Relaxed structures: MnRh

In MnRh, every Rh atom was replaced by Al, Pd or Au. Each began in the structure of MnRh, and the atoms and the lattice relaxed within its symmetry.

MnAu (Pm-3m), spin-polarized, not the ground state, relaxed in LDA (VASP):
{"group": "Pm-3m", "cell": {"a": 3.111}, "sites": [["Au", "1b", 0.5, 0.5, 0.5], ["Mn", "1a", 0, 0, 0]]}

MnAl (Pm-3m), held on the lattice of MnRh, spin-polarized, relaxed in LDA (VASP):
{"group": "Pm-3m", "cell": {"a": 2.954}, "sites": [["Al", "1b", 0.5, 0.5, 0.5], ["Mn", "1a", 0, 0, 0]]}
